Relaxed structures: Nb3Se2

Sheets with different numbers of (001) layers were taken from layered Nb3Se2, stacked as in the bulk. Each sheet stands free in vacuum, and its atoms and in-plane lattice relaxed.

Nb3Se2 (I4/mmm), relaxed in rVV10 (Quantum ESPRESSO):
{"group": "I4/mmm", "cell": {"a": 3.439, "c": 17.11}, "sites": [["Nb", "2a", 0, 0, 0], ["Nb", "4e", 0, 0, 0.4076], ["Se", "4e", 0, 0, 0.1652]]}

Nb3Se2 (I4/mmm), relaxed in LDA (our DFT code):
{"group": "I4/mmm", "cell": {"a": 3.358, "c": 16.432}, "sites": [["Nb", "2a", 0, 0, 0], ["Nb", "4e", 0, 0, 0.4055], ["Se", "4e", 0, 0, 0.167]]}

Nb3Se2 (I4/mmm), relaxed in optB88-vdW (CP2K):
{"group": "I4/mmm", "cell": {"a": 3.422, "c": 17.161}, "sites": [["Nb", "2a", 0, 0, 0], ["Nb", "4e", 0, 0, 0.4089], ["Se", "4e", 0, 0, 0.164]]}

A sheet of Nb3Se2 (I4/mmm), 1 layer, relaxed in r2SCAN+D3(BJ) (our DFT code):
5
Lattice="3.3945 0 0 0 3.3945 0 0 0 18.6573" pbc="T T F"
Se 0 0 6.548
Nb 1.697 1.697 7.768
Nb 0 0 9.329
Nb 1.697 1.697 10.889
Se 0 0 12.109

A sheet of Nb3Se2 (I4/mmm), 1 layer, relaxed in rVV10 (Quantum ESPRESSO):
5
Lattice="3.4358 0 0 0 3.4358 0 0 0 18.6573" pbc="T T F"
Se 0 0 6.501
Nb 1.718 1.718 7.758
Nb 0 0 9.329
Nb 1.718 1.718 10.899
Se 0 0 12.157

A sheet of Nb3Se2 (I4/mmm), 1 layer, relaxed in LDA (our DFT code):
5
Lattice="3.3562 0 0 0 3.3562 0 0 0 18.6573" pbc="T T F"
Se 0 0 6.586
Nb 1.678 1.678 7.791
Nb 0 0 9.329
Nb 1.678 1.678 10.867
Se 0 0 12.071

A sheet of Nb3Se2 (I4/mmm), 1 layer, relaxed in optB88-vdW (CP2K):
5
Lattice="3.42 0 0 0 3.42 0 0 0 18.6573" pbc="T T F"
Se 0 0 6.515
Nb 1.71 1.71 7.776
Nb 0 0 9.329
Nb 1.71 1.71 10.882
Se 0 0 12.143

A sheet of Nb3Se2 (I4/mmm), 2 layers, relaxed in r2SCAN+D3(BJ) (our DFT code):
10
Lattice="3.394 0 0 0 3.394 0 0 0 27.2305" pbc="T T F"
Se 0 0 6.619
Nb 1.697 1.697 7.839
Nb 0 0 9.398
Nb 1.697 1.697 10.965
Se 0 0 12.171
Se 1.697 1.697 15.06
Nb 0 0 16.265
Nb 1.697 1.697 17.833
Nb 0 0 19.392
Se 1.697 1.697 20.612

A sheet of Nb3Se2 (I4/mmm), 2 layers, relaxed in rVV10 (Quantum ESPRESSO):
10
Lattice="3.4364 0 0 0 3.4364 0 0 0 27.2305" pbc="T T F"
Se 0 0 6.465
Nb 1.718 1.718 7.724
Nb 0 0 9.294
Nb 1.718 1.718 10.869
Se 0 0 12.123
Se 1.718 1.718 15.108
Nb 0 0 16.361
Nb 1.718 1.718 17.937
Nb 0 0 19.507
Se 1.718 1.718 20.765

A sheet of Nb3Se2 (I4/mmm), 2 layers, relaxed in LDA (our DFT code):
10
Lattice="3.357 0 0 0 3.357 0 0 0 27.2305" pbc="T T F"
Se 0 0 6.726
Nb 1.678 1.678 7.93
Nb 0 0 9.468
Nb 1.678 1.678 11.013
Se 0 0 12.212
Se 1.678 1.678 15.018
Nb 0 0 16.217
Nb 1.678 1.678 17.763
Nb 0 0 19.3
Se 1.678 1.678 20.505

A sheet of Nb3Se2 (I4/mmm), 2 layers, relaxed in optB88-vdW (CP2K):
10
Lattice="3.421 0 0 0 3.421 0 0 0 27.2305" pbc="T T F"
Se 0 0 6.488
Nb 1.71 1.71 7.749
Nb 0 0 9.302
Nb 1.71 1.71 10.859
Se 0 0 12.116
Se 1.71 1.71 15.114
Nb 0 0 16.371
Nb 1.71 1.71 17.929
Nb 0 0 19.481
Se 1.71 1.71 20.743

A sheet of Nb3Se2 (I4/mmm), 3 layers, relaxed in r2SCAN+D3(BJ) (our DFT code):
15
Lattice="3.3939 0 0 0 3.3939 0 0 0 35.8037" pbc="T T F"
Se 0 0 6.699
Nb 1.697 1.697 7.918
Nb 0 0 9.478
Nb 1.697 1.697 11.045
Se 0 0 12.25
Se 1.697 1.697 15.131
Nb 0 0 16.335
Nb 1.697 1.697 17.902
Nb 0 0 19.469
Se 1.697 1.697 20.672
Se 0 0 23.554
Nb 1.697 1.697 24.758
Nb 0 0 26.326
Nb 1.697 1.697 27.885
Se 0 0 29.105

A sheet of Nb3Se2 (I4/mmm), 3 layers, relaxed in rVV10 (Quantum ESPRESSO):
15
Lattice="3.4368 0 0 0 3.4368 0 0 0 35.8037" pbc="T T F"
Se 0 0 6.457
Nb 1.718 1.718 7.716
Nb 0 0 9.285
Nb 1.718 1.718 10.86
Se 0 0 12.113
Se 1.718 1.718 15.074
Nb 0 0 16.328
Nb 1.718 1.718 17.902
Nb 0 0 19.476
Se 1.718 1.718 20.73
Se 0 0 23.691
Nb 1.718 1.718 24.943
Nb 0 0 26.518
Nb 1.718 1.718 28.087
Se 0 0 29.346

A sheet of Nb3Se2 (I4/mmm), 3 layers, relaxed in LDA (our DFT code):
15
Lattice="3.3574 0 0 0 3.3574 0 0 0 35.8037" pbc="T T F"
Se 0 0 6.878
Nb 1.679 1.679 8.081
Nb 0 0 9.619
Nb 1.679 1.679 11.165
Se 0 0 12.363
Se 1.679 1.679 15.158
Nb 0 0 16.356
Nb 1.679 1.679 17.902
Nb 0 0 19.447
Se 1.679 1.679 20.645
Se 0 0 23.44
Nb 1.679 1.679 24.639
Nb 0 0 26.185
Nb 1.679 1.679 27.722
Se 0 0 28.926

A sheet of Nb3Se2 (I4/mmm), 3 layers, relaxed in optB88-vdW (CP2K):
15
Lattice="3.4215 0 0 0 3.4215 0 0 0 35.8037" pbc="T T F"
Se 0 0 6.471
Nb 1.711 1.711 7.732
Nb 0 0 9.284
Nb 1.711 1.711 10.842
Se 0 0 12.098
Se 1.711 1.711 15.088
Nb 0 0 16.345
Nb 1.711 1.711 17.902
Nb 0 0 19.459
Se 1.711 1.711 20.715
Se 0 0 23.706
Nb 1.711 1.711 24.962
Nb 0 0 26.519
Nb 1.711 1.711 28.071
Se 0 0 29.333
